Computed properties of BaMgGe (P213)

The starting structure is a calculated one from the Alexandria database (agm002286928).

Method
Our DFT code relaxed the cell in HSE06, with our DFT code's soft PAW datasets, plane waves to 420 eV, Gaussian smearing of 0.02 eV. A copy was also relaxed with r2SCAN (our DFT code), the machine-learned potential SevenNet-l3i5 and r2SCAN+D3(BJ)-ATM (our DFT code).

Computing times, on virtual CPUs of a shared AMD EPYC server
Method | k-points | One run
HSE06 (our DFT code) | 4×4×4 | 1.8 min on 4 CPUs
HSE06 (VASP) | 2×2×2 | not given
r2SCAN (our DFT code) | 4×4×4 | 40 s on 1 CPU
mBEEF (VASP) | 4×4×4 | not given
r2SCAN+D3(BJ)-ATM (our DFT code) | 4×4×4 | 30 s on 1 CPU
HSE12s (VASP) | 2×2×2 | not given
SevenNet-l3i5 | n/a | under 1 s on 1 CPU
One run is the wall time to compute the 12-atom cell from scratch, at fixed geometry with those k-points, plus any analysis of its bands, orbitals and charges, which differs between methods. Semilocal runs correct the energies, forces and stresses of HSE06 (VASP) for a coarse k-mesh, and a single run's time leaves them out.

Properties
Band gap (eV): HSE06 gives 0.81, r2SCAN gives 0.79, r2SCAN+D3(BJ)-ATM gives 0.81
Formation energy (eV/atom): HSE06 gives −0.522, r2SCAN gives −0.564, SevenNet-l3i5 gives −0.472, r2SCAN+D3(BJ)-ATM gives −0.566
Volume per atom (Å³): HSE06 gives 32.11, r2SCAN gives 31.97, SevenNet-l3i5 gives 34.70, r2SCAN+D3(BJ)-ATM gives 31.43
Bulk modulus (GPa): SevenNet-l3i5 gives 31
Harmonic-mean hole mass (m_e): r2SCAN gives 0.54, r2SCAN+D3(BJ)-ATM gives 0.54
Shear modulus (GPa): SevenNet-l3i5 gives 15
Debye temperature from elasticity (K): SevenNet-l3i5 gives 207

In HSE06 the gap is indirect; the valence edge is mainly Ge p; the conduction edge is mainly Ge s. All-electron LDA in the program FLEUR disagrees on the band gap, giving 0.27 eV. LDA in the program VASP disagrees on the band gap, giving 0.30 eV.

Stability
At 0 K, PBEsol in our DFT code finds no imaginary vibration at the zone centre.

Structure
The crystal is cubic, P213 (No. 198), with a = 7.277 Å. Its sites are Mg 4a (0.400, 0.400, 0.400); Ge 4a (0.193, 0.307, 0.693); Ba 4a (0.083, 0.083, 0.083).